Relaxed structures: Ti3AlN4

One point defect at a time was put into Ti3AlN4: N vacancy (site 3 of 4); Al vacancy; Li interstitial. The perfect cell has 32 atoms. Its lattice was held, and the atoms relaxed.

A neutral N vacancy (site 3 of 4) in Ti3AlN4 (P3m1), 32-atom cell, relaxed in PBEsol:
{"group": "P3m1", "cell": {"a": 6.4, "c": 10.41}, "sites": [["Al", "1b", "1/3", "2/3", 0.005], ["Al", "3d", 0.3239, 0.1619, 0.9905], ["N", "1a", 0, 0, 0.4497], ["N", "1b", "1/3", "2/3", 0.1891], ["N", "1b", "1/3", "2/3", 0.6934], ["N", "3d", 0.0019, 0.501, 0.9525], ["N", "3d", 0.0087, 0.5044, 0.4324], ["N", "3d", 0.3192, 0.1596, 0.174], ["N", "3d", 0.3489, 0.1744, 0.6947], ["Ti", "1a", 0, 0, 0.2554], ["Ti", "1a", 0, 0, 0.7396], ["Ti", "1b", "1/3", "2/3", 0.506], ["Ti", "3d", 0.0046, 0.5023, 0.7585], ["Ti", "3d", 0.34, 0.17, 0.5029], ["Ti", "3d", 0.5059, 0.0117, 0.2462]]}

A neutral Al vacancy in Ti3AlN4 (P3m1), 32-atom cell, relaxed in PBEsol:
{"group": "P3m1", "cell": {"a": 6.4, "c": 10.41}, "sites": [["Al", "3d", 0.0057, 0.5028, 0.9887], ["N", "1a", 0, 0, 0.2616], ["N", "1a", 0, 0, 0.689], ["N", "1c", "2/3", "1/3", 0.4118], ["N", "1c", "2/3", "1/3", 0.9446], ["N", "3d", 0.003, 0.5015, 0.1747], ["N", "3d", 0.1772, 0.3544, 0.9316], ["N", "3d", 0.1773, 0.3547, 0.4484], ["N", "3d", 0.5004, 0.0008, 0.6987], ["Ti", "1a", 0, 0, 0.4724], ["Ti", "1c", "2/3", "1/3", 0.2327], ["Ti", "1c", "2/3", "1/3", 0.7509], ["Ti", "3d", 0.1643, 0.3287, 0.7559], ["Ti", "3d", 0.1745, 0.3489, 0.2561], ["Ti", "3d", 0.5088, 0.0177, 0.5061]]}

A neutral Li interstitial in Ti3AlN4 (P3m1), 32-atom cell, relaxed in PBEsol:
{"group": "P3m1", "cell": {"a": 6.4, "c": 10.41}, "sites": [["Al", "1b", "1/3", "2/3", 0.9838], ["Al", "3d", 0.3255, 0.1627, 0.9879], ["Li", "1c", "2/3", "1/3", 0.1162], ["N", "1a", 0, 0, 0.4194], ["N", "1a", 0, 0, 0.9424], ["N", "1b", "1/3", "2/3", 0.1612], ["N", "1b", "1/3", "2/3", 0.6919], ["N", "3d", 0.3313, 0.1656, 0.6907], ["N", "3d", 0.3483, 0.1742, 0.1754], ["N", "3d", 0.5026, 0.0052, 0.9378], ["N", "3d", 0.5052, 0.0104, 0.4417], ["Ti", "1a", 0, 0, 0.2377], ["Ti", "1a", 0, 0, 0.7444], ["Ti", "1b", "1/3", "2/3", 0.4953], ["Ti", "3d", 0.026, 0.513, 0.2544], ["Ti", "3d", 0.3232, 0.1616, 0.5009], ["Ti", "3d", 0.5003, 0.0006, 0.7426]]}
